Relaxed structures: CdHg3STe3

In CdHg3STe3, one S atom in 4 was replaced by Cl, As or Sb. All runs used one cell of 32 atoms, in which the atoms and the lattice relaxed.

CdHg3STe3 (Amm2), relaxed in SOGGA11 (VASP):
{"group": "Amm2", "cell": {"a": 4.655, "b": 9.336, "c": 13.242}, "sites": [["Cd", "2a", 0, 0, 0.4844], ["Hg", "2a", 0, 0, 0.0024], ["Hg", "4e", 0.5, 0.236, 0.2563], ["S", "2b", 0.5, 0, 0.3755], ["Te", "2b", 0.5, 0, 0.8749], ["Te", "4d", 0, 0.2472, 0.6251]]}

Cl substituting for S in CdHg3STe3 (Amm2), 1 in 4, relaxed in r2SCAN (our DFT code):
{"group": "Imm2", "cell": {"a": 9.194, "b": 18.209, "c": 12.927}, "sites": [["Cd", "4d", 0, 0.127, 0.5194], ["Cd", "4d", 0, 0.369, 0.5056], ["Cl", "2b", 0, 0.5, 0.6034], ["Hg", "4c", 0.2033, 0, 0.2739], ["Hg", "4c", 0.2262, 0, 0.7408], ["Hg", "4d", 0, 0.1328, 0.9946], ["Hg", "4d", 0, 0.3801, 0.0004], ["Hg", "8e", 0.2327, 0.2482, 0.738], ["S", "2a", 0, 0, 0.619], ["S", "4d", 0, 0.2515, 0.6217], ["Te", "2a", 0, 0, 0.1145], ["Te", "2b", 0, 0.5, 0.1332], ["Te", "4d", 0, 0.2524, 0.1271], ["Te", "8e", 0.2459, 0.1304, 0.3799], ["Te", "8e", 0.2486, 0.3752, 0.3729]]}

Cl substituting for S in CdHg3STe3 (Amm2), 1 in 4, relaxed in PBEsol (our DFT code):
{"group": "Imm2", "cell": {"a": 9.093, "b": 18.034, "c": 12.804}, "sites": [["Cd", "4d", 0, 0.1266, 0.5195], ["Cd", "4d", 0, 0.3691, 0.5065], ["Cl", "2b", 0, 0.5, 0.6055], ["Hg", "4c", 0.2058, 0, 0.2724], ["Hg", "4c", 0.2272, 0, 0.7407], ["Hg", "4d", 0, 0.1322, 0.9941], ["Hg", "4d", 0, 0.3794, 0.0002], ["Hg", "8e", 0.2326, 0.2484, 0.7383], ["S", "2a", 0, 0, 0.62], ["S", "4d", 0, 0.2512, 0.6223], ["Te", "2a", 0, 0, 0.1138], ["Te", "2b", 0, 0.5, 0.1325], ["Te", "4d", 0, 0.2521, 0.127], ["Te", "8e", 0.2455, 0.1306, 0.3798], ["Te", "8e", 0.2478, 0.3752, 0.3726]]}

Cl substituting for S in CdHg3STe3 (Amm2), 1 in 4, relaxed in SOGGA11 (VASP):
{"group": "Imm2", "cell": {"a": 9.503, "b": 18.779, "c": 13.497}, "sites": [["Cd", "4d", 0, 0.1267, 0.5212], ["Cd", "4d", 0, 0.3667, 0.4946], ["Cl", "2b", 0, 0.5, 0.5765], ["Hg", "4c", 0.1964, 0, 0.2864], ["Hg", "4c", 0.2308, 0, 0.744], ["Hg", "4d", 0, 0.129, 0.9981], ["Hg", "4d", 0, 0.3792, 0.003], ["Hg", "8e", 0.2339, 0.2498, 0.7366], ["S", "2a", 0, 0, 0.624], ["S", "4d", 0, 0.2526, 0.6203], ["Te", "2a", 0, 0, 0.1255], ["Te", "2b", 0, 0.5, 0.1313], ["Te", "4d", 0, 0.2507, 0.1254], ["Te", "8e", 0.2454, 0.1268, 0.8703], ["Te", "8e", 0.2464, 0.1304, 0.3823]]}

Cl substituting for S in CdHg3STe3 (Amm2), 1 in 4, relaxed in HSE06 (our DFT code):
{"group": "Imm2", "cell": {"a": 9.203, "b": 18.183, "c": 12.957}, "sites": [["Cd", "4d", 0, 0.1324, 0.4975], ["Cd", "4d", 0, 0.3733, 0.4795], ["Cl", "2a", 0, 0, 0.4027], ["Hg", "4c", 0.203, 0.5, 0.7236], ["Hg", "4c", 0.2292, 0.5, 0.2593], ["Hg", "4d", 0, 0.1208, 0.9998], ["Hg", "4d", 0, 0.3686, 0.0049], ["Hg", "8e", 0.2336, 0.2515, 0.2623], ["S", "2b", 0, 0.5, 0.3783], ["S", "4d", 0, 0.2484, 0.3772], ["Te", "2a", 0, 0, 0.8686], ["Te", "2b", 0, 0.5, 0.8824], ["Te", "4d", 0, 0.2482, 0.8733], ["Te", "8e", 0.2458, 0.3695, 0.6195], ["Te", "8e", 0.2497, 0.3748, 0.1276]]}

Cl substituting for S in CdHg3STe3 (Amm2), 1 in 4, relaxed in LDA (CP2K):
{"group": "Imm2", "cell": {"a": 9.002, "b": 17.999, "c": 12.663}, "sites": [["Cd", "4d", 0, 0.1255, 0.5171], ["Cd", "4d", 0, 0.3685, 0.5111], ["Cl", "2b", 0, 0.5, 0.6185], ["Hg", "4c", 0.2218, 0, 0.2617], ["Hg", "4c", 0.2269, 0, 0.7408], ["Hg", "4d", 0, 0.1325, 0.9945], ["Hg", "4d", 0, 0.3785, 0.0001], ["Hg", "8e", 0.2317, 0.2482, 0.7405], ["S", "2a", 0, 0, 0.6201], ["S", "4d", 0, 0.2492, 0.6234], ["Te", "2a", 0, 0, 0.112], ["Te", "2b", 0, 0.5, 0.1317], ["Te", "4d", 0, 0.2523, 0.1278], ["Te", "8e", 0.2457, 0.3758, 0.3736], ["Te", "8e", 0.2463, 0.129, 0.377]]}

As substituting for S in CdHg3STe3 (Amm2), 1 in 4, relaxed in r2SCAN (our DFT code):
{"group": "Imm2", "cell": {"a": 9.024, "b": 18.087, "c": 12.889}, "sites": [["As", "2b", 0, 0.5, 0.6087], ["Cd", "4d", 0, 0.1241, 0.5224], ["Cd", "4d", 0, 0.3702, 0.5128], ["Hg", "4c", 0.2117, 0.5, 0.7401], ["Hg", "4c", 0.2377, 0, 0.7456], ["Hg", "4d", 0, 0.119, 0.0005], ["Hg", "4d", 0, 0.3733, 0.9961], ["Hg", "8e", 0.2341, 0.2533, 0.7435], ["S", "2a", 0, 0, 0.6268], ["S", "4d", 0, 0.2491, 0.6235], ["Te", "2a", 0, 0, 0.1364], ["Te", "2b", 0, 0.5, 0.1241], ["Te", "4d", 0, 0.2483, 0.1248], ["Te", "8e", 0.242, 0.123, 0.3768], ["Te", "8e", 0.2492, 0.3729, 0.3728]]}

As substituting for S in CdHg3STe3 (Amm2), 1 in 4, relaxed in PBEsol (our DFT code):
{"group": "Imm2", "cell": {"a": 8.943, "b": 17.901, "c": 12.779}, "sites": [["As", "2a", 0, 0, 0.3894], ["Cd", "4d", 0, 0.1294, 0.4869], ["Cd", "4d", 0, 0.3756, 0.478], ["Hg", "4c", 0.2155, 0, 0.2591], ["Hg", "4c", 0.2365, 0.5, 0.255], ["Hg", "4d", 0, 0.1263, 0.004], ["Hg", "4d", 0, 0.3802, 0.0001], ["Hg", "8e", 0.2336, 0.2473, 0.257], ["S", "2b", 0, 0.5, 0.3733], ["S", "4d", 0, 0.2507, 0.3761], ["Te", "2a", 0, 0, 0.8754], ["Te", "2b", 0, 0.5, 0.8642], ["Te", "4d", 0, 0.2515, 0.875], ["Te", "8e", 0.2417, 0.3767, 0.6233], ["Te", "8e", 0.2484, 0.1269, 0.627]]}

As substituting for S in CdHg3STe3 (Amm2), 1 in 4, relaxed in SOGGA11 (VASP):
{"group": "Imm2", "cell": {"a": 9.302, "b": 18.615, "c": 13.306}, "sites": [["As", "2a", 0, 0, 0.3868], ["Cd", "4d", 0, 0.1291, 0.4853], ["Cd", "4d", 0, 0.3756, 0.4813], ["Hg", "4c", 0.2163, 0, 0.2608], ["Hg", "4c", 0.2378, 0.5, 0.2553], ["Hg", "4d", 0, 0.1267, 0.0034], ["Hg", "4d", 0, 0.3789, 0.0006], ["Hg", "8e", 0.2356, 0.2485, 0.2551], ["S", "2b", 0, 0.5, 0.3736], ["S", "4d", 0, 0.2516, 0.3747], ["Te", "2a", 0, 0, 0.8761], ["Te", "2b", 0, 0.5, 0.8683], ["Te", "4d", 0, 0.2514, 0.875], ["Te", "8e", 0.2447, 0.3764, 0.6241], ["Te", "8e", 0.249, 0.126, 0.6264]]}

As substituting for S in CdHg3STe3 (Amm2), 1 in 4, relaxed in HSE06 (our DFT code):
{"group": "Imm2", "cell": {"a": 9.036, "b": 18.035, "c": 12.899}, "sites": [["As", "2b", 0, 0.5, 0.6126], ["Cd", "4d", 0, 0.1246, 0.5212], ["Cd", "4d", 0, 0.3714, 0.5133], ["Hg", "4c", 0.2169, 0.5, 0.7402], ["Hg", "4c", 0.2368, 0, 0.745], ["Hg", "4d", 0, 0.1205, 0.9992], ["Hg", "4d", 0, 0.3736, 0.9962], ["Hg", "8e", 0.2339, 0.2527, 0.7436], ["S", "2a", 0, 0, 0.6268], ["S", "4d", 0, 0.2494, 0.6246], ["Te", "2a", 0, 0, 0.1335], ["Te", "2b", 0, 0.5, 0.1246], ["Te", "4d", 0, 0.2486, 0.1253], ["Te", "8e", 0.2429, 0.1235, 0.3769], ["Te", "8e", 0.249, 0.3732, 0.3727]]}

As substituting for S in CdHg3STe3 (Amm2), 1 in 4, relaxed in LDA (CP2K):
{"group": "Imm2", "cell": {"a": 8.887, "b": 17.819, "c": 12.702}, "sites": [["As", "2b", 0, 0.5, 0.6112], ["Cd", "4d", 0, 0.1248, 0.5206], ["Cd", "4d", 0, 0.3721, 0.512], ["Hg", "4c", 0.2161, 0.5, 0.7417], ["Hg", "4c", 0.2339, 0, 0.7447], ["Hg", "4d", 0, 0.1202, 0.0005], ["Hg", "4d", 0, 0.3738, 0.9981], ["Hg", "8e", 0.2314, 0.2528, 0.7424], ["S", "2a", 0, 0, 0.6259], ["S", "4d", 0, 0.2499, 0.6229], ["Te", "2a", 0, 0, 0.1361], ["Te", "2b", 0, 0.5, 0.1261], ["Te", "4d", 0, 0.2483, 0.1262], ["Te", "8e", 0.2428, 0.1236, 0.3768], ["Te", "8e", 0.2489, 0.373, 0.3726]]}

Sb substituting for S in CdHg3STe3 (Amm2), 1 in 4, relaxed in r2SCAN (our DFT code):
{"group": "Imm2", "cell": {"a": 9.022, "b": 18.192, "c": 12.975}, "sites": [["Cd", "4d", 0, 0.136, 0.4932], ["Cd", "4d", 0, 0.377, 0.4742], ["Hg", "4c", 0.2233, 0, 0.2501], ["Hg", "4c", 0.2408, 0.5, 0.2541], ["Hg", "4d", 0, 0.127, 0.0037], ["Hg", "4d", 0, 0.3803, 0.0012], ["Hg", "8e", 0.2347, 0.2463, 0.258], ["S", "2b", 0, 0.5, 0.3713], ["S", "4d", 0, 0.2521, 0.3766], ["Sb", "2a", 0, 0, 0.391], ["Te", "2a", 0, 0, 0.8776], ["Te", "2b", 0, 0.5, 0.867], ["Te", "4d", 0, 0.2523, 0.8764], ["Te", "8e", 0.24, 0.3749, 0.6206], ["Te", "8e", 0.2495, 0.3721, 0.13]]}

Sb substituting for S in CdHg3STe3 (Amm2), 1 in 4, relaxed in PBEsol (our DFT code):
{"group": "Imm2", "cell": {"a": 8.938, "b": 18.021, "c": 12.855}, "sites": [["Cd", "4d", 0, 0.1233, 0.5249], ["Cd", "4d", 0, 0.3644, 0.5072], ["Hg", "4c", 0.2274, 0.5, 0.7506], ["Hg", "4c", 0.239, 0, 0.7453], ["Hg", "4d", 0, 0.1206, 0.9985], ["Hg", "4d", 0, 0.3735, 0.9967], ["Hg", "8e", 0.2341, 0.2531, 0.7416], ["S", "2a", 0, 0, 0.6283], ["S", "4d", 0, 0.2481, 0.6236], ["Sb", "2b", 0, 0.5, 0.6108], ["Te", "2a", 0, 0, 0.1323], ["Te", "2b", 0, 0.5, 0.123], ["Te", "4d", 0, 0.2479, 0.1239], ["Te", "8e", 0.24, 0.1255, 0.379], ["Te", "8e", 0.2497, 0.3723, 0.3703]]}

Sb substituting for S in CdHg3STe3 (Amm2), 1 in 4, relaxed in SOGGA11 (VASP):
{"group": "Imm2", "cell": {"a": 9.305, "b": 18.738, "c": 13.391}, "sites": [["Cd", "4d", 0, 0.1231, 0.5206], ["Cd", "4d", 0, 0.3635, 0.5098], ["Hg", "4c", 0.2285, 0.5, 0.7485], ["Hg", "4c", 0.2399, 0, 0.7445], ["Hg", "4d", 0, 0.1221, 0.9979], ["Hg", "4d", 0, 0.3733, 0.997], ["Hg", "8e", 0.2367, 0.251, 0.7438], ["S", "2a", 0, 0, 0.6274], ["S", "4d", 0, 0.2466, 0.6253], ["Sb", "2b", 0, 0.5, 0.6124], ["Te", "2a", 0, 0, 0.1285], ["Te", "2b", 0, 0.5, 0.1228], ["Te", "4d", 0, 0.2482, 0.124], ["Te", "8e", 0.2436, 0.1254, 0.3779], ["Te", "8e", 0.2496, 0.3735, 0.3718]]}

Sb substituting for S in CdHg3STe3 (Amm2), 1 in 4, relaxed in HSE06 (our DFT code):
{"group": "Imm2", "cell": {"a": 8.99, "b": 18.191, "c": 12.989}, "sites": [["Cd", "4d", 0, 0.1233, 0.5245], ["Cd", "4d", 0, 0.3645, 0.5075], ["Hg", "4c", 0.2276, 0.5, 0.7512], ["Hg", "4c", 0.2406, 0, 0.7454], ["Hg", "4d", 0, 0.1218, 0.9985], ["Hg", "4d", 0, 0.3732, 0.9968], ["Hg", "8e", 0.235, 0.2527, 0.7429], ["S", "2a", 0, 0, 0.6283], ["S", "4d", 0, 0.2479, 0.6242], ["Sb", "2b", 0, 0.5, 0.6111], ["Te", "2a", 0, 0, 0.1298], ["Te", "2b", 0, 0.5, 0.122], ["Te", "4d", 0, 0.2481, 0.1238], ["Te", "8e", 0.2407, 0.1255, 0.3785], ["Te", "8e", 0.2498, 0.1273, 0.8699]]}

Sb substituting for S in CdHg3STe3 (Amm2), 1 in 4, relaxed in LDA (CP2K):
{"group": "Imm2", "cell": {"a": 8.891, "b": 17.924, "c": 12.774}, "sites": [["Cd", "4d", 0, 0.1238, 0.5237], ["Cd", "4d", 0, 0.3662, 0.5063], ["Hg", "4c", 0.2286, 0.5, 0.7511], ["Hg", "4c", 0.2362, 0, 0.7448], ["Hg", "4d", 0, 0.1211, 0.9988], ["Hg", "4d", 0, 0.3736, 0.9985], ["Hg", "8e", 0.2319, 0.2533, 0.741], ["S", "2a", 0, 0, 0.6276], ["S", "4d", 0, 0.2489, 0.6228], ["Sb", "2b", 0, 0.5, 0.6122], ["Te", "2a", 0, 0, 0.1325], ["Te", "2b", 0, 0.5, 0.1246], ["Te", "4d", 0, 0.2478, 0.1252], ["Te", "8e", 0.241, 0.1257, 0.3793], ["Te", "8e", 0.2497, 0.1278, 0.8699]]}
